Crystal record: Ta5NbC2As2 (Amm2)

Ta5NbC2As2 was derived from Nb3CAs (Cmcm) by replacing 83.3% of the Nb by Ti in an ordered pattern, then replacing Ti by Ta.

Structure relaxed by r2SCAN in the program VASP. Relaxed separately: the machine-learned potential PET-OMat-S.

Computing times, on virtual CPUs of a shared Intel Xeon server
Method | k-points | One run
r2SCAN (VASP) | 10×10×4 | not given
r2SCAN (GPAW) | 10×10×4 | 6.5 min on 8 CPUs
r2SCAN+rVV10 (VASP) | 10×10×4 | not given
TM (VASP) | 10×10×4 | not given
PET-OMat-S | n/a | under 1 s on 1 CPU
One run is the wall time to compute the 10-atom cell from scratch, at fixed geometry with those k-points, plus any analysis of its bands, orbitals and charges, which differs between methods.

The formation energy's elemental references include diamond-cubic C. The density of states is a broadened average over interpolated bands, and can be 20% or more from the value at the Fermi level itself.

The crystal is orthorhombic (Amm2). Its primitive cell in extended XYZ format, in Å:
10
Lattice="1.67 -5.4007 0 1.67 5.4007 0 0 0 8.1612" pbc="T T T"
C 1.67 -5.399 0.001
C 1.67 -5.399 4.08
As 1.67 2.59 2.04
As 1.67 -2.603 6.121
Ta 1.67 -4.837 2.04
Ta 1.67 -1.392 0.462
Ta 1.67 1.405 7.708
Ta 1.67 1.405 4.534
Ta 1.67 -1.392 3.618
Nb 1.67 4.819 6.121

At 0 K, PET-OMat-S finds no imaginary vibration in a supercell of 80 atoms.

Method | Formation energy (eV/atom) | Volume per atom (Å³) | Bulk modulus (GPa) | Density of states at E_F (states/eV per atom)
r2SCAN | −0.584 | 14.72 | n/a | 0.45
PET-OMat-S | −0.533 | 14.92 | 206 | n/a

It has no band gap in r2SCAN, and the states at the Fermi level are mainly Ta d. With 14×14×5 k-points in place of 10×10×4, r2SCAN gives a density of states at E_F of 0.41 states/eV per atom.